Tetragonal WIr3Ni4 from first principles

This crystal was built from WCo3Ni4 (I4/mmm) by replacing Co by Ir.

The geometry is from PBEsol (VASP, 500 eV cutoff) under symmetry constraints. Values from the machine-learned potential MACE-MPA-0 follow a separate relaxation.

Computing times, on virtual CPUs of a shared Intel Xeon server
Method | k-points | One run
PBEsol (VASP) | 11×11×11 | not given
r2SCAN (VASP) | 11×11×11 | not given
OFR2 (VASP) | 11×11×11 | not given
MACE-MPA-0 | n/a | under 1 s on 1 CPU
PBEsol+DMFT (w2dynamics) | 10×10×10 | 12 min on 8 CPUs
One run is the wall time to compute the 8-atom cell from scratch, at fixed geometry with those k-points, plus any analysis of its bands, orbitals and charges, which differs between methods. DMFT's k-points and times are for primitive cells, which can have fewer atoms, and one run covers its bands and all the iterations of its loop.

The properties listed below are for a state with no moment on Ni. The density of states is a broadened average over interpolated bands, and can be 20% or more from the value at the Fermi level itself.

The crystal is tetragonal (I4/mmm). Its primitive cell in fractional coordinates:
a, b, c = 3.718, 3.718, 7.672 Å; α, β, γ = 104.02°, 75.98°, 90°
Ir 0.5 0.5 0
Ir 0.2534 0.7466 0.4931
Ir 0.7466 0.2534 0.5069
Ni 0.6244 0.8756 0.7512
Ni 0.3756 0.1244 0.2488
Ni 0.1244 0.3756 0.7512
Ni 0.8756 0.6244 0.2488
W 0 0 0

Property | PBEsol | MACE-MPA-0
Formation energy (eV/atom) | −0.036 | −0.022
Volume per atom (Å³) | 12.45 | 12.99
Bulk modulus (GPa) | n/a | 275
Density of states at E_F (states/eV per atom) | 1.01 | n/a

It has no band gap in PBEsol, and the states at the Fermi level are mainly Ir d and Ni d. Dynamical mean-field theory (PBEsol+DMFT in w2dynamics; U = 8.5 eV and J = 0.93 eV on Ni d) describes the paramagnet at 600 K. Such results depend on U and J. The paramagnet is a Fermi liquid. It has a mass enhancement of 1.2 and no large unscreened d moment.

At 0 K, MACE-MPA-0 finds no imaginary vibration in a supercell of 32 atoms.